Relaxed structures: HfZrCl6

In HfZrCl6 at 3 GPa, every Zr atom was replaced by Ti, Sn or Pt. Each began in the structure of HfZrCl6, and the atoms and the lattice relaxed at 3 GPa within its symmetry.

HfTiCl6 (P312), at 3 GPa, spin-polarized, relaxed in PBE+D3(BJ) (VASP):
{"group": "P312", "cell": {"a": 5.913, "c": 5.626}, "sites": [["Cl", "6l", 0.0047, 0.3362, 0.2554], ["Hf", "1e", "2/3", "1/3", 0], ["Ti", "1a", 0, 0, 0]]}

HfSnCl6 (P312), at 3 GPa, relaxed in PBE+D3(BJ) (VASP):
{"group": "P312", "cell": {"a": 6.541, "c": 5.487}, "sites": [["Cl", "6l", 0.3713, 0.0181, 0.2561], ["Hf", "1e", "2/3", "1/3", 0], ["Sn", "1a", 0, 0, 0]]}

HfPtCl6 (P312), at 3 GPa, relaxed in PBE+D3(BJ) (VASP):
{"group": "P312", "cell": {"a": 5.932, "c": 5.54}, "sites": [["Cl", "6l", 0.0037, 0.3453, 0.2631], ["Hf", "1e", "2/3", "1/3", 0], ["Pt", "1a", 0, 0, 0]]}
